Relaxed structures: Tl3Ga3Se5Te

In Tl3Ga3Se5Te, a fraction x of the Ga atoms was replaced by Al. Every composition used one cell of 12 atoms with 3 of these sites, and the atoms and the lattice relaxed.

Tl3Ga3Se5Te (Cm), relaxed in r2SCAN+D3(BJ):
{"group": "Cm", "cell": {"a": 20.286, "b": 3.967, "c": 9.552, "beta": 116.52}, "sites": [["Ga", "2a", 0.2523, 0.5, 0.1327], ["Ga", "2a", 0.3353, 0, 0.6836], ["Ga", "2a", 0.4995, 0.5, 0.0127], ["Se", "2a", 0.0508, 0.5, 0.6207], ["Se", "2a", 0.0765, 0, 0.2869], ["Se", "2a", 0.2186, 0, 0.965], ["Se", "2a", 0.3822, 0.5, 0.2855], ["Se", "2a", 0.4183, 0, 0.9649], ["Te", "2a", 0.2456, 0.5, 0.6439], ["Tl", "2a", 0.0626, 0, 0.8239], ["Tl", "2a", 0.1732, 0.5, 0.2924], ["Tl", "2a", 0.4005, 0, 0.4992]]}

Tl3Ga3Se5Te (Cm), relaxed in r2SCAN+D4:
{"group": "Cm", "cell": {"a": 20.365, "b": 3.972, "c": 9.593, "beta": 116.71}, "sites": [["Ga", "2a", 0.0003, 0, 0.9878], ["Ga", "2a", 0.1647, 0.5, 0.3166], ["Ga", "2a", 0.2478, 0, 0.867], ["Se", "2a", 0.0814, 0.5, 0.0359], ["Se", "2a", 0.1181, 0, 0.7135], ["Se", "2a", 0.2816, 0.5, 0.0342], ["Se", "2a", 0.4232, 0.5, 0.7142], ["Se", "2a", 0.4496, 0, 0.3784], ["Te", "2a", 0.2541, 0, 0.3568], ["Tl", "2a", 0.0996, 0.5, 0.5003], ["Tl", "2a", 0.3267, 0, 0.708], ["Tl", "2a", 0.4376, 0.5, 0.1759]]}

Tl3AlGa2Se5Te (Cm), relaxed in PBE+D3(BJ):
{"group": "Cm", "cell": {"a": 20.048, "b": 3.981, "c": 9.435, "beta": 115.33}, "sites": [["Al", "2a", 0.4961, 0.5, 0.0222], ["Ga", "2a", 0.2538, 0.5, 0.1275], ["Ga", "2a", 0.334, 0, 0.6796], ["Se", "2a", 0.0548, 0.5, 0.621], ["Se", "2a", 0.0742, 0, 0.2935], ["Se", "2a", 0.2197, 0, 0.9579], ["Se", "2a", 0.385, 0.5, 0.2794], ["Se", "2a", 0.416, 0, 0.9673], ["Te", "2a", 0.2433, 0.5, 0.6466], ["Tl", "2a", 0.0618, 0, 0.8275], ["Tl", "2a", 0.1723, 0.5, 0.2922], ["Tl", "2a", 0.4043, 0, 0.4968]]}

Tl3AlGa2Se5Te (Cm), relaxed in r2SCAN+D4:
{"group": "Cm", "cell": {"a": 20.38, "b": 3.964, "c": 9.616, "beta": 116.85}, "sites": [["Al", "2a", 0.4975, 0.5, 0.0184], ["Ga", "2a", 0.2531, 0.5, 0.1304], ["Ga", "2a", 0.3347, 0, 0.678], ["Se", "2a", 0.0516, 0.5, 0.6258], ["Se", "2a", 0.0772, 0, 0.2863], ["Se", "2a", 0.2178, 0, 0.9642], ["Se", "2a", 0.3826, 0.5, 0.2867], ["Se", "2a", 0.4182, 0, 0.9619], ["Te", "2a", 0.2456, 0.5, 0.6411], ["Tl", "2a", 0.0606, 0, 0.8284], ["Tl", "2a", 0.1739, 0.5, 0.2894], ["Tl", "2a", 0.4026, 0, 0.5009]]}

Tl3Al2GaSe5Te (Cm), relaxed in PBE+D3(BJ):
{"group": "Cm", "cell": {"a": 20.117, "b": 3.97, "c": 9.47, "beta": 115.77}, "sites": [["Al", "2a", 0.2557, 0.5, 0.1257], ["Al", "2a", 0.4965, 0.5, 0.0241], ["Ga", "2a", 0.3333, 0, 0.6797], ["Se", "2a", 0.0541, 0.5, 0.6218], ["Se", "2a", 0.076, 0, 0.2943], ["Se", "2a", 0.2195, 0, 0.9621], ["Se", "2a", 0.3848, 0.5, 0.2799], ["Se", "2a", 0.416, 0, 0.9673], ["Te", "2a", 0.2426, 0.5, 0.6436], ["Tl", "2a", 0.0601, 0, 0.827], ["Tl", "2a", 0.1733, 0.5, 0.2881], ["Tl", "2a", 0.4034, 0, 0.4978]]}

Tl3Al2GaSe5Te (Cm), relaxed in r2SCAN+D4:
{"group": "Cm", "cell": {"a": 20.449, "b": 3.961, "c": 9.648, "beta": 117.12}, "sites": [["Al", "2a", 0.255, 0.5, 0.128], ["Al", "2a", 0.4977, 0.5, 0.0203], ["Ga", "2a", 0.3341, 0, 0.6782], ["Se", "2a", 0.0511, 0.5, 0.6267], ["Se", "2a", 0.0783, 0, 0.2869], ["Se", "2a", 0.2177, 0, 0.9675], ["Se", "2a", 0.3826, 0.5, 0.2878], ["Se", "2a", 0.4183, 0, 0.9617], ["Te", "2a", 0.2452, 0.5, 0.6389], ["Tl", "2a", 0.059, 0, 0.8277], ["Tl", "2a", 0.1744, 0.5, 0.2858], ["Tl", "2a", 0.4021, 0, 0.502]]}

Tl3Al3Se5Te (Cm), relaxed in r2SCAN+D4:
{"group": "Cm", "cell": {"a": 20.526, "b": 3.962, "c": 9.669, "beta": 117.34}, "sites": [["Al", "2a", 0.0008, 0, 0.9811], ["Al", "2a", 0.1662, 0.5, 0.3138], ["Al", "2a", 0.2437, 0, 0.8723], ["Se", "2a", 0.0805, 0.5, 0.0371], ["Se", "2a", 0.1169, 0, 0.7101], ["Se", "2a", 0.2826, 0.5, 0.0326], ["Se", "2a", 0.4209, 0.5, 0.7145], ["Se", "2a", 0.4506, 0, 0.3758], ["Te", "2a", 0.2553, 0, 0.3618], ["Tl", "2a", 0.1005, 0.5, 0.4966], ["Tl", "2a", 0.3251, 0, 0.717], ["Tl", "2a", 0.4415, 0.5, 0.1759]]}
